Relaxed structures: In5P3As2

In In5P3As2, every P atom was replaced by N or Sb. Each began in the structure of In5P3As2, and the atoms and the lattice relaxed within its symmetry.

In5P3As2 (C2), relaxed in r2SCAN+SOC (our DFT code):
{"group": "C2", "cell": {"a": 13.376, "b": 5.984, "c": 9.459, "beta": 134.97}, "sites": [["As", "4c", 0.2, 0.95, 0.1016], ["In", "2a", 0, 0.2139, 0], ["In", "4c", 0.0941, 0.6998, 0.7924], ["In", "4c", 0.1978, 0.1933, 0.5941], ["P", "2b", 0, 0.9499, 0.5], ["P", "4c", 0.1019, 0.45, 0.3033]]}

In5P3As2 (C2), relaxed in SCAN+rVV10 (VASP):
{"group": "C2", "cell": {"a": 13.314, "b": 5.947, "c": 9.414, "beta": 134.97}, "sites": [["As", "4c", 0.2, 0.0504, 0.2984], ["In", "2a", 0, 0.7865, 0], ["In", "4c", 0.0942, 0.3003, 0.3965], ["In", "4c", 0.1976, 0.8069, 0.8015], ["P", "2b", 0, 0.0494, 0.5], ["P", "4c", 0.1018, 0.5495, 0.9003]]}

In5P3As2 (C2), relaxed in HISS (our DFT code):
{"group": "C2", "cell": {"a": 13.282, "b": 5.943, "c": 9.393, "beta": 134.97}, "sites": [["As", "4c", 0.2, 0.95, 0.1016], ["In", "2a", 0, 0.2139, 0], ["In", "4c", 0.0941, 0.6999, 0.7924], ["In", "4c", 0.1978, 0.1933, 0.5941], ["P", "2b", 0, 0.9499, 0.5], ["P", "4c", 0.1019, 0.45, 0.3032]]}

In5N3As2 (C2), relaxed in r2SCAN+SOC (our DFT code):
{"group": "C2", "cell": {"a": 11.949, "b": 5.443, "c": 8.486, "beta": 134.14}, "sites": [["As", "4c", 0.1973, 0.9499, 0.1077], ["In", "2a", 0, 0.2898, 0], ["In", "4c", 0.0639, 0.6946, 0.754], ["In", "4c", 0.1835, 0.1641, 0.5609], ["N", "2b", 0, 0.945, 0.5], ["N", "4c", 0.1132, 0.4489, 0.3193]]}

In5Sb3As2 (C2), relaxed in r2SCAN+SOC (our DFT code):
{"group": "C2", "cell": {"a": 14.231, "b": 6.379, "c": 10.067, "beta": 134.89}, "sites": [["As", "4c", 0.1992, 0.9498, 0.0953], ["In", "2a", 0, 0.1712, 0], ["In", "4c", 0.1122, 0.6994, 0.8155], ["In", "4c", 0.2046, 0.2155, 0.613], ["Sb", "2b", 0, 0.9504, 0.5], ["Sb", "4c", 0.0966, 0.4495, 0.2932]]}

In5Sb3As2 (C2), relaxed in SCAN+rVV10 (VASP):
{"group": "C2", "cell": {"a": 14.118, "b": 6.351, "c": 9.986, "beta": 134.86}, "sites": [["As", "4c", 0.2005, 0.9507, 0.0968], ["In", "2a", 0, 0.1699, 0], ["In", "4c", 0.1106, 0.7006, 0.8149], ["In", "4c", 0.2044, 0.2145, 0.612], ["Sb", "2b", 0, 0.9507, 0.5], ["Sb", "4c", 0.0968, 0.4488, 0.2928]]}

In5Sb3As2 (C2), relaxed in HISS (our DFT code):
{"group": "C2", "cell": {"a": 14.128, "b": 6.327, "c": 9.995, "beta": 134.92}, "sites": [["As", "4c", 0.1992, 0.9498, 0.0954], ["In", "2a", 0, 0.172, 0], ["In", "4c", 0.1121, 0.6995, 0.8153], ["In", "4c", 0.2047, 0.215, 0.6129], ["Sb", "2b", 0, 0.9504, 0.5], ["Sb", "4c", 0.0966, 0.4495, 0.2935]]}
